Relaxed structures: Fe9PtPd2

Biaxial strain was applied to Fe9PtPd2 in the (001) plane. Positive strain is tensile. The atoms and the rest of the lattice relaxed, so that the only stress is the imposed one.

Fe9PtPd2 (P4/mmm), -1% biaxial strain in the (001) plane, spin-polarized, relaxed in PBEsol (GPAW):
{"group": "P4/mmm", "cell": {"a": 3.648, "c": 11.241}, "sites": [["Fe", "1c", 0.5, 0.5, 0], ["Fe", "2e", 0, 0.5, 0.5], ["Fe", "2h", 0.5, 0.5, 0.3332], ["Fe", "4i", 0, 0.5, 0.1672], ["Pd", "2g", 0, 0, 0.3338], ["Pt", "1a", 0, 0, 0]]}

Fe9PtPd2 (P4/mmm), -0.5% biaxial strain in the (001) plane, spin-polarized, relaxed in PBEsol (GPAW):
{"group": "P4/mmm", "cell": {"a": 3.666, "c": 11.153}, "sites": [["Fe", "1c", 0.5, 0.5, 0], ["Fe", "2e", 0, 0.5, 0.5], ["Fe", "2h", 0.5, 0.5, 0.3328], ["Fe", "4i", 0, 0.5, 0.1672], ["Pd", "2g", 0, 0, 0.3337], ["Pt", "1a", 0, 0, 0]]}

Fe9PtPd2 (P4/mmm), +0.5% biaxial strain in the (001) plane, spin-polarized, relaxed in PBEsol (GPAW):
{"group": "P4/mmm", "cell": {"a": 3.703, "c": 10.956}, "sites": [["Fe", "1c", 0.5, 0.5, 0], ["Fe", "2e", 0, 0.5, 0.5], ["Fe", "2h", 0.5, 0.5, 0.3331], ["Fe", "4i", 0, 0.5, 0.1674], ["Pd", "2g", 0, 0, 0.3339], ["Pt", "1a", 0, 0, 0]]}

Fe9PtPd2 (P4/mmm), +1% biaxial strain in the (001) plane, spin-polarized, relaxed in PBEsol (GPAW):
{"group": "P4/mmm", "cell": {"a": 3.721, "c": 10.855}, "sites": [["Fe", "1c", 0.5, 0.5, 0], ["Fe", "2e", 0, 0.5, 0.5], ["Fe", "2h", 0.5, 0.5, 0.3331], ["Fe", "4i", 0, 0.5, 0.1674], ["Pd", "2g", 0, 0, 0.3339], ["Pt", "1a", 0, 0, 0]]}

Fe9PtPd2 (P4/mmm), +1% biaxial strain in the (001) plane, other dimensions held, spin-polarized, relaxed in PBEsol (GPAW):
{"group": "P4/mmm", "cell": {"a": 3.721, "c": 11.056}, "sites": [["Fe", "1c", 0.5, 0.5, 0], ["Fe", "2e", 0, 0.5, 0.5], ["Fe", "2h", 0.5, 0.5, 0.3328], ["Fe", "4i", 0, 0.5, 0.1671], ["Pd", "2g", 0, 0, 0.3338], ["Pt", "1a", 0, 0, 0]]}
